Relaxed structures: AuAg

One point defect at a time was put into AuAg: Au-on-Ag antisite; Au interstitial. The perfect cell has 36 atoms. Its lattice was held, and the atoms relaxed.

A neutral Au-on-Ag antisite in AuAg (P-6m2), 36-atom cell, relaxed in PBE (VASP):
{"group": "P-6m2", "cell": {"a": 8.808, "c": 9.594}, "sites": [["Ag", "1b", 0, 0, 0.5], ["Ag", "1c", "1/3", "2/3", 0], ["Ag", "1d", "1/3", "2/3", 0.5], ["Ag", "1e", "2/3", "1/3", 0], ["Ag", "1f", "2/3", "1/3", 0.5], ["Ag", "6l", 0.0003, 0.3335, 0], ["Ag", "6m", 0.3333, 0.0002, 0.5], ["Au", "1a", 0, 0, 0], ["Au", "6n", 0.2224, 0.4449, 0.2505], ["Au", "6n", 0.2225, 0.1113, 0.2506], ["Au", "6n", 0.5555, 0.1111, 0.2499]]}

A neutral Au interstitial in AuAg (P-6m2), 36-atom cell, relaxed in PBE (VASP):
37
Lattice="8.8076 0 0 -4.4038 7.6276 0 0 0 9.5944" pbc="T T T"
Au 4.493 0.75 -0.001
Au 7.349 0.928 0.15
Au 1.363 5.816 0.15
Au 4.276 5.961 0.26
Ag 0.983 2.777 1.659
Ag 4.62 2.446 2.265
Ag -1.316 7.419 2.265
Ag 5.85 5.052 2.419
Ag 1.605 7.503 2.428
Ag 0.174 0.101 2.526
Ag 7.288 2.53 2.508
Ag 2.896 4.815 2.526
Ag -0.055 5.068 2.508
Au 2.387 1.966 3.555
Au 4.359 5.913 4.734
Au 7.273 0.802 4.812
Au 0.094 3.29 4.761
Au 5.818 3.378 4.787
Au -1.524 5.916 4.787
Au 1.435 5.944 4.812
Au 4.452 0.774 4.866
Au 1.19 0.563 5.342
Au 3.004 3.704 5.342
Ag 7.276 2.475 7.031
Ag -0.013 5.105 7.031
Ag 5.795 5.084 7.17
Ag 4.455 2.436 7.261
Ag 1.477 2.492 7.325
Ag -1.39 7.567 7.261
Ag 1.473 7.579 7.26
Ag 2.879 5.173 7.521
Ag 4.26 7.564 7.521
Au -0.297 3.516 9.179
Au 5.81 3.429 9.548
Au -1.572 5.898 9.548
Au 1.549 0.729 9.59
Au 3.039 3.31 9.59
